EuPt2In6Al (I4/mmm)

The starting structure is that of CePt2In7 (I4/mmm), with Ce replaced by Eu, and the In on one of its sites replaced by Al.

Method
VASP relaxed the atoms and the lattice in PBE+U, with PBE PAW potentials (Al, In_d, Eu, Pt), a 520 eV cutoff, Gaussian smearing of 0.1 eV, U = 6 eV on Eu f and 4×4×4 k-points along the computed cell's own vectors. The spins are collinear and spin–orbit coupling is left out, so no moment has an orbital part. An atom's moment is the part within a sphere round it, so the atoms' moments needn't add up to the cell's. In a test, a search of spin orders like the one below ended with antiparallel spins for three in four known antiferromagnets, and with parallel ones for seven in eight ferromagnets.

Computing times, on virtual CPUs of a shared server
Method | k-points | Work | Runs | Total CPU time
PBE+U (VASP) | 4×4×4 | 1 cell of 20 atoms, relaxed | 10 | 54 h
A total includes any relaxation, mostly from another method's geometry, and further runs for band edges, spin states, other properties or references, whose cells and meshes can differ.

The PBE+U formation energy is against the pure elements, each relaxed by the same method, and has no fitted corrections. In a test on known compounds, such values lay typically 0.05 eV per atom from measured enthalpies, and over 0.18 in one case of ten. It doesn't show whether the crystal is stable against other compounds.

Results
Property | Method and value
Net spin moment of the 20-atom cell | PBE+U gives 0.00 μB
Formation energy | PBE+U gives −0.406 eV/atom
Volume | PBE+U gives 23.59 Å³ per atom

In PBE+U the state given has antiparallel spins that cancel, and no gap or one of under 0.1 eV. Its spins started with sizes of 7 μB on Eu. The cell was doubled to hold this order. The crystal was first relaxed from a start with parallel spins, and two other patterns of signs were then tried at that geometry. The lower lay 2 meV per atom of Eu below the first state, so it was relaxed in its turn and is the one given. The first had parallel spins, with a net moment of 14.23 μB for this cell. So small a difference leaves the true order open. The relaxation kept the symmetry of the atoms and their starting spins. Any distortions of under 0.02 Å were then averaged out.

Structure
The crystal is tetragonal (I4/mmm). Its 20-atom cell in extended XYZ format, in Å:
20
Lattice="4.6443 4.6443 0 -4.6443 4.6443 0 -2.3221 2.3221 10.9361" pbc="T T T"
Al 0 0 0
Al 0 4.644 0
In 0 2.322 5.468
In 2.322 4.644 5.468
In -4.644 6.966 8.648
In -2.322 9.289 8.648
In 2.322 4.644 2.288
In 0 2.322 2.288
In 0 6.966 5.468
In -2.322 4.644 5.468
In 0 6.966 8.648
In -2.322 4.644 8.648
In -2.322 4.644 2.288
In 0 6.966 2.288
Eu 2.322 2.322 0
Eu -2.322 2.322 0
Pt -2.322 6.966 3.813
Pt 0 4.644 7.123
Pt -2.322 2.322 3.813
Pt -4.644 4.644 7.123

Spin moments in μB, in the same order of atoms:
PBE+U: 0.00 0.00 0.00 0.00 0.00 0.00 0.00 0.00 0.00 0.00 0.00 0.00 0.00 0.00 6.71 −6.71 0.00 0.00 0.00 0.00